Relaxed structures: FeCo2

Films of FeCo2 with (001) faces were cut to different thicknesses. Each has the bulk's composition, and bare surfaces. Indices refer to the conventional cell of the ordered crystal (Cmcm). On the hexagonal axes of the simpler crystal in which Fe and Co aren't told apart, (001) is of the type {0001}. The in-plane lattice was held at the bulk's, and all atoms relaxed.

FeCo2 (Cmcm), spin-polarized, relaxed in PBEsol:
{"group": "Cmcm", "cell": {"a": 2.444, "b": 12.877, "c": 4.067}, "sites": [["Co", "4c", 0, 0.1112, 0.25], ["Co", "4c", 0, 0.4473, 0.25], ["Fe", "4c", 0, 0.2187, 0.75]]}

The (001) surface of FeCo2 (Cmcm), 4.1 Å film, spin-polarized, relaxed in PBEsol:
6
Lattice="6.5537 -0.0002 0 -0.4556 2.401 0 0 0 15.0335" pbc="T T F"
Fe 3.371 1.883 6.439
Co 5.757 1.092 6.51
Co 1.482 0.281 6.624
Co 4.616 2.12 8.409
Co 0.341 1.308 8.523
Fe 2.727 0.517 8.594

The (001) surface of FeCo2 (Cmcm), 6.1 Å film, spin-polarized, relaxed in PBEsol:
9
Lattice="6.5537 -0.0002 0 -0.4556 2.401 0 0 0 17.0669" pbc="T T F"
Fe 3.316 1.873 6.43
Co 1.405 0.267 6.567
Co 5.657 1.073 6.57
Fe 2.805 0.532 8.533
Co 0.441 1.327 8.533
Co 4.688 2.133 8.533
Co 1.405 0.267 10.5
Co 5.657 1.073 10.497
Fe 3.316 1.873 10.637

The (001) surface of FeCo2 (Cmcm), 8.1 Å film, spin-polarized, relaxed in PBEsol:
12
Lattice="6.5537 -0.0002 0 -0.4556 2.401 0 0 0 19.1004" pbc="T T F"
Fe 3.323 1.874 6.396
Co 1.401 0.266 6.575
Co 5.657 1.073 6.592
Fe 2.793 0.53 8.501
Co 4.684 2.133 8.538
Co 0.447 1.328 8.552
Co 5.652 1.072 10.548
Co 1.414 0.268 10.562
Fe 3.305 1.871 10.599
Co 0.441 1.328 12.508
Co 4.697 2.135 12.525
Fe 2.775 0.527 12.705

The (001) surface of FeCo2 (Cmcm), 10.2 Å film, spin-polarized, relaxed in PBEsol:
15
Lattice="6.5537 -0.0002 0 -0.4556 2.401 0 0 0 21.1338" pbc="T T F"
Fe 3.32 1.874 6.39
Co 1.392 0.264 6.578
Co 5.65 1.072 6.599
Fe 2.796 0.531 8.481
Co 4.689 2.133 8.544
Co 0.443 1.328 8.577
Co 1.429 0.271 10.567
Co 5.654 1.073 10.567
Fe 3.323 1.874 10.567
Co 0.443 1.328 12.557
Co 4.689 2.133 12.59
Fe 2.796 0.531 12.652
Co 5.65 1.072 14.535
Co 1.392 0.264 14.556
Fe 3.32 1.874 14.744
